Relaxed structures: GeBiGaS4

Hydrostatic pressure was applied to GeBiGaS4. The atoms and the lattice relaxed at each pressure.

GeBiGaS4 (I-4m2), at 0.5 GPa, relaxed in PBE (Quantum ESPRESSO):
{"group": "I-4m2", "cell": {"a": 5.457, "c": 10.449}, "sites": [["Bi", "2d", 0, 0.5, 0.75], ["Ga", "2b", 0, 0, 0.5], ["Ge", "2a", 0, 0, 0], ["S", "4e", 0, 0, 0.2728], ["S", "4f", 0, 0.5, 0.0115]]}

GeBiGaS4 (I-4m2), at 1 GPa, relaxed in PBE (Quantum ESPRESSO):
{"group": "I-4m2", "cell": {"a": 5.444, "c": 10.402}, "sites": [["Bi", "2d", 0, 0.5, 0.75], ["Ga", "2b", 0, 0, 0.5], ["Ge", "2a", 0, 0, 0], ["S", "4e", 0, 0, 0.2717], ["S", "4f", 0, 0.5, 0.0124]]}

GeBiGaS4 (I-4m2), at 1.5 GPa, relaxed in PBE (Quantum ESPRESSO) (doubtful):
{"group": "I-4m2", "cell": {"a": 5.431, "c": 10.36}, "sites": [["Bi", "2d", 0, 0.5, 0.75], ["Ga", "2b", 0, 0, 0.5], ["Ge", "2a", 0, 0, 0], ["S", "4e", 0, 0, 0.2707], ["S", "4f", 0, 0.5, 0.0131]]}
